Relaxed structures: KLaTi2O6

Biaxial strain was applied to KLaTi2O6 in the (001) plane. Positive strain is tensile. Indices refer to the conventional cell of the ordered crystal (Amm2). On the cubic axes of the simpler crystal in which K and La aren't told apart, (001) is of the type {110}. The atoms and the rest of the lattice relaxed, so that the only stress is the imposed one.

KLaTi2O6 (Amm2), -2% biaxial strain in the (001) plane, relaxed in PBEsol (Quantum ESPRESSO):
{"group": "Amm2", "cell": {"a": 7.645, "b": 5.385, "c": 5.576}, "sites": [["K", "2b", 0.5, 0, 0.9979], ["La", "2a", 0, 0, 0.0013], ["O", "2a", 0, 0, 0.4896], ["O", "2b", 0.5, 0, 0.4933], ["O", "8f", 0.2296, 0.2498, 0.7439], ["Ti", "4c", 0.2558, 0, 0.5009]]}

KLaTi2O6 (Amm2), -1% biaxial strain in the (001) plane, relaxed in PBEsol (Quantum ESPRESSO):
{"group": "Amm2", "cell": {"a": 7.723, "b": 5.44, "c": 5.534}, "sites": [["K", "2b", 0.5, 0, 0.9972], ["La", "2a", 0, 0, 0.9989], ["O", "2a", 0, 0, 0.4925], ["O", "2b", 0.5, 0, 0.4949], ["O", "8f", 0.2293, 0.2499, 0.7446], ["Ti", "4c", 0.2561, 0, 0.499]]}

KLaTi2O6 (Amm2), +2% biaxial strain in the (001) plane, relaxed in PBEsol (Quantum ESPRESSO):
{"group": "Amm2", "cell": {"a": 7.957, "b": 5.605, "c": 5.427}, "sites": [["K", "2b", 0.5, 0, 0.9994], ["La", "2a", 0, 0, 0.0026], ["O", "2a", 0, 0, 0.489], ["O", "2b", 0.5, 0, 0.4961], ["O", "8f", 0.2288, 0.2498, 0.7417], ["Ti", "4c", 0.2571, 0, 0.503]]}

KLaTi2O6 (Amm2), +2% biaxial strain in the (001) plane, other dimensions held, relaxed in PBEsol (Quantum ESPRESSO):
{"group": "Amm2", "cell": {"a": 7.957, "b": 5.605, "c": 5.495}, "sites": [["K", "2b", 0.5, 0, 0.0018], ["La", "2a", 0, 0, 0.0089], ["O", "2a", 0, 0, 0.4827], ["O", "2b", 0.5, 0, 0.4958], ["O", "8f", 0.2284, 0.2492, 0.7388], ["Ti", "4c", 0.2566, 0, 0.5078]]}
